Relaxed structures: InGaAlAs3

A uniaxial stress strained InGaAlAs3 along [0001]. Positive strain is tensile. Indices refer to the conventional cell of the ordered crystal (P3m1). The atoms and the rest of the lattice relaxed, so that the only stress is the imposed one.

InGaAlAs3 (P3m1), relaxed in PBEsol+D3(BJ) (GPAW):
{"group": "P3m1", "cell": {"a": 4.07, "c": 10.003}, "sites": [["Al", "1a", 0, 0, 0.6599], ["As", "1a", 0, 0, 0.9024], ["As", "1b", "1/3", "2/3", 0.2616], ["As", "1c", "2/3", "1/3", 0.5845], ["Ga", "1c", "2/3", "1/3", 0.3396], ["In", "1b", "1/3", "2/3", 0.002]]}

InGaAlAs3 (P3m1), -3% uniaxial strain along [0001], relaxed in r2SCAN (VASP):
{"group": "P3m1", "cell": {"a": 4.137, "c": 9.805}, "sites": [["Al", "1a", 0, 0, 0.658], ["As", "1a", 0, 0, 0.9035], ["As", "1b", "1/3", "2/3", 0.2642], ["As", "1c", "2/3", "1/3", 0.5863], ["Ga", "1c", "2/3", "1/3", 0.3384], ["In", "1b", "1/3", "2/3", 0.9996]]}

InGaAlAs3 (P3m1), -3% uniaxial strain along [0001], relaxed in PBEsol (Quantum ESPRESSO):
{"group": "P3m1", "cell": {"a": 4.133, "c": 9.783}, "sites": [["Al", "1a", 0, 0, 0.6576], ["As", "1a", 0, 0, 0.904], ["As", "1b", "1/3", "2/3", 0.2646], ["As", "1c", "2/3", "1/3", 0.5862], ["Ga", "1c", "2/3", "1/3", 0.3378], ["In", "1b", "1/3", "2/3", 0.9998]]}

InGaAlAs3 (P3m1), -3% uniaxial strain along [0001], relaxed in PBEsol+D3(BJ) (GPAW):
{"group": "P3m1", "cell": {"a": 4.101, "c": 9.703}, "sites": [["Al", "1a", 0, 0, 0.6575], ["As", "1a", 0, 0, 0.9043], ["As", "1b", "1/3", "2/3", 0.2639], ["As", "1c", "2/3", "1/3", 0.5872], ["Ga", "1c", "2/3", "1/3", 0.3375], ["In", "1b", "1/3", "2/3", 0.9996]]}

InGaAlAs3 (P3m1), -3% uniaxial strain along [0001], relaxed in r2SCAN+D3(BJ) (GPAW):
{"group": "P3m1", "cell": {"a": 4.12, "c": 9.762}, "sites": [["Al", "1a", 0, 0, 0.6579], ["As", "1a", 0, 0, 0.9038], ["As", "1b", "1/3", "2/3", 0.264], ["As", "1c", "2/3", "1/3", 0.5865], ["Ga", "1c", "2/3", "1/3", 0.3382], ["In", "1b", "1/3", "2/3", 0.9996]]}

InGaAlAs3 (P3m1), -1.5% uniaxial strain along [0001], relaxed in r2SCAN (VASP):
{"group": "P3m1", "cell": {"a": 4.123, "c": 9.956}, "sites": [["Al", "1a", 0, 0, 0.6591], ["As", "1a", 0, 0, 0.9025], ["As", "1b", "1/3", "2/3", 0.2632], ["As", "1c", "2/3", "1/3", 0.5851], ["Ga", "1c", "2/3", "1/3", 0.3393], ["In", "1b", "1/3", "2/3", 0.0007]]}

InGaAlAs3 (P3m1), -1.5% uniaxial strain along [0001], relaxed in PBEsol (Quantum ESPRESSO):
{"group": "P3m1", "cell": {"a": 4.118, "c": 9.935}, "sites": [["Al", "1a", 0, 0, 0.6588], ["As", "1a", 0, 0, 0.9029], ["As", "1b", "1/3", "2/3", 0.2634], ["As", "1c", "2/3", "1/3", 0.5849], ["Ga", "1c", "2/3", "1/3", 0.3389], ["In", "1b", "1/3", "2/3", 0.001]]}

InGaAlAs3 (P3m1), -1.5% uniaxial strain along [0001], relaxed in PBEsol+D3(BJ) (GPAW):
{"group": "P3m1", "cell": {"a": 4.085, "c": 9.853}, "sites": [["Al", "1a", 0, 0, 0.6588], ["As", "1a", 0, 0, 0.9033], ["As", "1b", "1/3", "2/3", 0.2627], ["As", "1c", "2/3", "1/3", 0.5858], ["Ga", "1c", "2/3", "1/3", 0.3386], ["In", "1b", "1/3", "2/3", 0.0009]]}

InGaAlAs3 (P3m1), -1.5% uniaxial strain along [0001], relaxed in r2SCAN+D3(BJ) (GPAW):
{"group": "P3m1", "cell": {"a": 4.105, "c": 9.913}, "sites": [["Al", "1a", 0, 0, 0.659], ["As", "1a", 0, 0, 0.9028], ["As", "1b", "1/3", "2/3", 0.263], ["As", "1c", "2/3", "1/3", 0.5853], ["Ga", "1c", "2/3", "1/3", 0.3392], ["In", "1b", "1/3", "2/3", 0.0008]]}

InGaAlAs3 (P3m1), +1.5% uniaxial strain along [0001], relaxed in r2SCAN (VASP):
{"group": "P3m1", "cell": {"a": 4.097, "c": 10.259}, "sites": [["Al", "1a", 0, 0, 0.6608], ["As", "1a", 0, 0, 0.9008], ["As", "1b", "1/3", "2/3", 0.2616], ["As", "1c", "2/3", "1/3", 0.5832], ["Ga", "1c", "2/3", "1/3", 0.341], ["In", "1b", "1/3", "2/3", 0.0025]]}

InGaAlAs3 (P3m1), +1.5% uniaxial strain along [0001], relaxed in PBEsol (Quantum ESPRESSO):
{"group": "P3m1", "cell": {"a": 4.09, "c": 10.237}, "sites": [["Al", "1a", 0, 0, 0.6607], ["As", "1a", 0, 0, 0.9012], ["As", "1b", "1/3", "2/3", 0.2616], ["As", "1c", "2/3", "1/3", 0.5829], ["Ga", "1c", "2/3", "1/3", 0.3407], ["In", "1b", "1/3", "2/3", 0.0029]]}

InGaAlAs3 (P3m1), +1.5% uniaxial strain along [0001], relaxed in PBEsol+D3(BJ) (GPAW):
{"group": "P3m1", "cell": {"a": 4.056, "c": 10.153}, "sites": [["Al", "1a", 0, 0, 0.6609], ["As", "1a", 0, 0, 0.9015], ["As", "1b", "1/3", "2/3", 0.2607], ["As", "1c", "2/3", "1/3", 0.5834], ["Ga", "1c", "2/3", "1/3", 0.3404], ["In", "1b", "1/3", "2/3", 0.003]]}

InGaAlAs3 (P3m1), +1.5% uniaxial strain along [0001], relaxed in r2SCAN+D3(BJ) (GPAW):
{"group": "P3m1", "cell": {"a": 4.079, "c": 10.215}, "sites": [["Al", "1a", 0, 0, 0.6608], ["As", "1a", 0, 0, 0.901], ["As", "1b", "1/3", "2/3", 0.2613], ["As", "1c", "2/3", "1/3", 0.5832], ["Ga", "1c", "2/3", "1/3", 0.3409], ["In", "1b", "1/3", "2/3", 0.0027]]}

InGaAlAs3 (P3m1), +3% uniaxial strain along [0001], relaxed in r2SCAN (VASP):
{"group": "P3m1", "cell": {"a": 4.086, "c": 10.411}, "sites": [["Al", "1a", 0, 0, 0.6615], ["As", "1a", 0, 0, 0.9001], ["As", "1b", "1/3", "2/3", 0.2611], ["As", "1c", "2/3", "1/3", 0.5824], ["Ga", "1c", "2/3", "1/3", 0.3417], ["In", "1b", "1/3", "2/3", 0.0032]]}

InGaAlAs3 (P3m1), +3% uniaxial strain along [0001], relaxed in PBEsol (Quantum ESPRESSO):
{"group": "P3m1", "cell": {"a": 4.08, "c": 10.389}, "sites": [["Al", "1a", 0, 0, 0.6614], ["As", "1a", 0, 0, 0.9005], ["As", "1b", "1/3", "2/3", 0.261], ["As", "1c", "2/3", "1/3", 0.582], ["Ga", "1c", "2/3", "1/3", 0.3413], ["In", "1b", "1/3", "2/3", 0.0038]]}

InGaAlAs3 (P3m1), +3% uniaxial strain along [0001], relaxed in PBEsol+D3(BJ) (GPAW):
{"group": "P3m1", "cell": {"a": 4.044, "c": 10.303}, "sites": [["Al", "1a", 0, 0, 0.6618], ["As", "1a", 0, 0, 0.9008], ["As", "1b", "1/3", "2/3", 0.2599], ["As", "1c", "2/3", "1/3", 0.5824], ["Ga", "1c", "2/3", "1/3", 0.3412], ["In", "1b", "1/3", "2/3", 0.0039]]}

InGaAlAs3 (P3m1), +3% uniaxial strain along [0001], relaxed in r2SCAN+D3(BJ) (GPAW):
{"group": "P3m1", "cell": {"a": 4.068, "c": 10.366}, "sites": [["Al", "1a", 0, 0, 0.6615], ["As", "1a", 0, 0, 0.9003], ["As", "1b", "1/3", "2/3", 0.2606], ["As", "1c", "2/3", "1/3", 0.5824], ["Ga", "1c", "2/3", "1/3", 0.3416], ["In", "1b", "1/3", "2/3", 0.0035]]}

InGaAlAs3 (P3m1), +3% uniaxial strain along [0001], other dimensions held, relaxed in r2SCAN (VASP):
{"group": "P3m1", "cell": {"a": 4.11, "c": 10.411}, "sites": [["Al", "1a", 0, 0, 0.6614], ["As", "1a", 0, 0, 0.9005], ["As", "1b", "1/3", "2/3", 0.2611], ["As", "1c", "2/3", "1/3", 0.5828], ["Ga", "1c", "2/3", "1/3", 0.3416], ["In", "1b", "1/3", "2/3", 0.0026]]}

InGaAlAs3 (P3m1), +3% uniaxial strain along [0001], other dimensions held, relaxed in PBEsol (Quantum ESPRESSO):
{"group": "P3m1", "cell": {"a": 4.103, "c": 10.389}, "sites": [["Al", "1a", 0, 0, 0.6612], ["As", "1a", 0, 0, 0.9009], ["As", "1b", "1/3", "2/3", 0.2611], ["As", "1c", "2/3", "1/3", 0.5824], ["Ga", "1c", "2/3", "1/3", 0.3411], ["In", "1b", "1/3", "2/3", 0.0033]]}

InGaAlAs3 (P3m1), +3% uniaxial strain along [0001], other dimensions held, relaxed in PBEsol+D3(BJ) (GPAW):
{"group": "P3m1", "cell": {"a": 4.07, "c": 10.303}, "sites": [["Al", "1a", 0, 0, 0.6616], ["As", "1a", 0, 0, 0.9013], ["As", "1b", "1/3", "2/3", 0.2601], ["As", "1c", "2/3", "1/3", 0.5828], ["Ga", "1c", "2/3", "1/3", 0.3409], ["In", "1b", "1/3", "2/3", 0.0033]]}

InGaAlAs3 (P3m1), +3% uniaxial strain along [0001], other dimensions held, relaxed in r2SCAN+D3(BJ) (GPAW):
{"group": "P3m1", "cell": {"a": 4.092, "c": 10.366}, "sites": [["Al", "1a", 0, 0, 0.6614], ["As", "1a", 0, 0, 0.9008], ["As", "1b", "1/3", "2/3", 0.2608], ["As", "1c", "2/3", "1/3", 0.5828], ["Ga", "1c", "2/3", "1/3", 0.3414], ["In", "1b", "1/3", "2/3", 0.0029]]}
